Cubic Na6Se2O8FCl from first principles

This crystal was built from Na6S2O8FCl (Fm-3m) by replacing S by Se.

The geometry is from PBEsol (GPAW, 800 eV cutoff) under symmetry constraints. Single-point runs followed with the hybrid HSE06 (VASP) and MS2 (VASP). Values from the machine-learned potential SevenNet-l3i5 follow a separate relaxation.

Computing times, on virtual CPUs of a shared server
Method | k-points | One run
PBEsol (GPAW) | 4×4×4 | 3.9 min on 2 CPUs
MS2 (VASP) | 4×4×4 | not given
HSE06 (VASP) | 2×2×2 | not given
SevenNet-l3i5 | n/a | 1.1 s on 1 CPU
One run is the wall time to compute the 18-atom cell from scratch, at fixed geometry with those k-points, plus any analysis of its bands, orbitals and charges, which differs between methods.

The crystal is cubic (Fm-3m). Its primitive cell in POSCAR format:
Na6Se2O8FCl
1.0
0 5.1906 5.1906
5.1906 0 5.1906
5.1906 5.1906 0
O F Na Se Cl
8 1 6 2 1
Direct
0.1576 0.5273 0.1576
0.8424 0.8424 0.4727
0.8424 0.8424 0.8424
0.4727 0.8424 0.8424
0.1576 0.1576 0.1576
0.5273 0.1576 0.1576
0.1576 0.1576 0.5273
0.8424 0.4727 0.8424
0 0 0
0.7805 0.2195 0.2195
0.2195 0.7805 0.2195
0.2195 0.2195 0.7805
0.2195 0.7805 0.7805
0.7805 0.7805 0.2195
0.7805 0.2195 0.7805
0.75 0.75 0.75
0.25 0.25 0.25
0.5 0.5 0.5

Na has 1 Cl at 2.91, 1 F at 2.28 and 4 O at 2.40 Å; Se has 4 O at 1.66 Å.

Property | Method and value
Band gap (eV) | PBEsol gives 3.89, HSE06 gives 5.83, MS2 gives 4.39
Formation energy (eV/atom) | PBEsol gives −1.594, SevenNet-l3i5 gives −1.577
Volume per atom (Å³) | PBEsol gives 15.54, SevenNet-l3i5 gives 16.07
Bulk modulus (GPa) | SevenNet-l3i5 gives 37
Harmonic-mean electron mass (m_e) | PBEsol gives 0.551, MS2 gives 0.544
Shear modulus (GPa) | SevenNet-l3i5 gives 20

In PBEsol the gap is nearly direct; the valence edge is mainly O p.

At 0 K, PBEsol finds no imaginary vibration at the zone centre.